Relaxed structures: YVO4

In YVO4, every V atom was replaced by Nb, Sb or Bi. Each began in the structure of YVO4, and the atoms and the lattice relaxed within its symmetry.

YVO4 (I41/amd), relaxed in r2SCAN+D3(BJ)-ATM:
{"group": "I4_1/amd", "origin": 2, "cell": {"a": 7.112, "c": 6.276}, "sites": [["O", "16h", 0, 0.0657, 0.7013], ["V", "4a", 0, 0.25, 0.875], ["Y", "4b", 0, 0.25, 0.375]]}

YNbO4 (I41/amd), relaxed in r2SCAN+D3(BJ)-ATM:
{"group": "I4_1/amd", "origin": 2, "cell": {"a": 7.232, "c": 6.65}, "sites": [["Nb", "4a", 0, 0.25, 0.875], ["O", "16h", 0, 0.0582, 0.693], ["Y", "4b", 0, 0.25, 0.375]]}

YSbO4 (I41/amd), relaxed in r2SCAN+D3(BJ)-ATM:
{"group": "I4_1/amd", "origin": 2, "cell": {"a": 7.207, "c": 6.733}, "sites": [["O", "16h", 0, 0.0616, 0.684], ["Sb", "4a", 0, 0.25, 0.875], ["Y", "4b", 0, 0.25, 0.375]]}

YBiO4 (I41/amd), relaxed in r2SCAN+D3(BJ)-ATM:
{"group": "I4_1/amd", "origin": 2, "cell": {"a": 7.291, "c": 6.976}, "sites": [["Bi", "4a", 0, 0.25, 0.875], ["O", "16h", 0, 0.0611, 0.6692], ["Y", "4b", 0, 0.25, 0.375]]}

YNbO4 (I41/amd), held on the lattice of YVO4, relaxed in r2SCAN:
{"group": "I4_1/amd", "origin": 2, "cell": {"a": 7.129, "c": 6.285}, "sites": [["Nb", "4a", 0, 0.25, 0.875], ["O", "16h", 0, 0.0553, 0.6893], ["Y", "4b", 0, 0.25, 0.375]]}

YNbO4 (I41/amd), held on the lattice of YVO4, relaxed in PBEsol:
{"group": "I4_1/amd", "origin": 2, "cell": {"a": 7.108, "c": 6.239}, "sites": [["Nb", "4a", 0, 0.25, 0.875], ["O", "16h", 0, 0.0549, 0.6882], ["Y", "4b", 0, 0.25, 0.375]]}

YNbO4 (I41/amd), held on the lattice of YVO4, relaxed in r2SCAN+D3(BJ)-ATM:
{"group": "I4_1/amd", "origin": 2, "cell": {"a": 7.112, "c": 6.276}, "sites": [["Nb", "4a", 0, 0.25, 0.875], ["O", "16h", 0, 0.0551, 0.6892], ["Y", "4b", 0, 0.25, 0.375]]}
